Relaxed structures: CoNiSn2

In CoNiSn2, every Sn atom was replaced by Si, Ge or Sb. Each began in the structure of CoNiSn2, and the atoms and the lattice relaxed within its symmetry.

CoNiGe2 (Pmm2), spin-polarized, relaxed in PBE:
{"group": "Pmm2", "cell": {"a": 3.13, "b": 3.427, "c": 4.885}, "sites": [["Co", "1a", 0, 0, 0.3392], ["Ge", "1a", 0, 0, 0.8313], ["Ge", "1d", 0.5, 0.5, 0.1691], ["Ni", "1d", 0.5, 0.5, 0.6604]]}

CoNiSb2 (P4mm), unstable to distortion according to a learned potential, relaxed in PBE:
{"group": "P4mm", "cell": {"a": 3.651, "c": 5.193}, "sites": [["Co", "1a", 0, 0, 0.6878], ["Ni", "1b", 0.5, 0.5, 0.3126], ["Sb", "1a", 0, 0, 0.1964], ["Sb", "1b", 0.5, 0.5, 0.8032]]}

CoNiGe2 (Pmm2), held on the lattice of CoNiSn2, spin-polarized, relaxed in PBE:
{"group": "Pmm2", "cell": {"a": 3.421, "b": 3.703, "c": 5.294}, "sites": [["Co", "1a", 0, 0, 0.3304], ["Ge", "1a", 0, 0, 0.8177], ["Ge", "1d", 0.5, 0.5, 0.1799], ["Ni", "1d", 0.5, 0.5, 0.6719]]}
